Crystal record: Zn2Sn2Sb3P (C2)

This crystal was modelled from ZnSnP2 (I-42d) by replacing 75% of the P by Sb in an ordered pattern.

We optimised the atoms and lattice with plane-wave r2SCAN, keeping the symmetry. For comparison we relaxed it with the hybrid HSE06, PBEsol and the machine-learned potential PET-OMAD-S.

Computing times, on virtual CPUs of a shared AMD EPYC server
Method | k-points | One run
r2SCAN | 6×6×6 | 3.1 min on 2 CPUs
PBEsol | 6×6×6 | 3.5 min on 1 CPU
HSE06 | 3×3×3 | 3.3 min on 4 CPUs
PET-OMAD-S | n/a | under 1 s on 1 CPU
One run is the wall time to compute the 8-atom cell from scratch, at fixed geometry with those k-points, plus any analysis of its bands, orbitals and charges, which differs between methods. Semilocal runs correct the energies, forces and stresses of HSE06 for a coarse k-mesh, and a single run's time leaves them out.

Spin-orbit coupling is left out of the properties listed below, though the crystal holds Sb. The formation energy's elemental references include orthorhombic P. The HSE06 k-mesh is coarse, which can put its gap about 0.05 eV off.

Monoclinic, C2 (No. 5), with a = 13.731 Å, b = 6.155 Å, c = 6.137 Å, β = 116.4°
P 2b (0, 0.108, 1/2)
Sb 4c (0.2506, 0.123, 0.219), 2a (0, 0.647, 0)
Zn 4c (0.3851, 0.395, 0.160)
Sn 4c (0.1210, 0.356, 0.385)

Zn has 1 P at 2.38 and 3 Sb at 2.63 to 2.68 Å; Sn has 1 P at 2.57 and 3 Sb at 2.81 to 2.84 Å.

At 0 K, r2SCAN finds no imaginary vibration at the zone centre. Its r2SCAN energy of mixing from ZnSnP2 and ZnSnSb2 in the I-42d structure is +23 meV/atom.

Property | Method and value
Band gap (eV) | r2SCAN gives 0.26, HSE06 gives 0.58, PBEsol gives 0.00
Formation energy (eV/atom) | r2SCAN gives −0.127, HSE06 gives −0.137, PBEsol gives −0.043, PET-OMAD-S gives −0.046
Volume per atom (Å³) | r2SCAN gives 29.04, HSE06 gives 29.21, PBEsol gives 28.56, PET-OMAD-S gives 28.45
Bulk modulus (GPa) | PBEsol gives 52, PET-OMAD-S gives 50
Harmonic-mean electron mass (m_e) | HSE06 gives 0.044
Harmonic-mean hole mass (m_e) | HSE06 gives 0.09

The r2SCAN gap is so narrow that the bands may be crossed or inverted.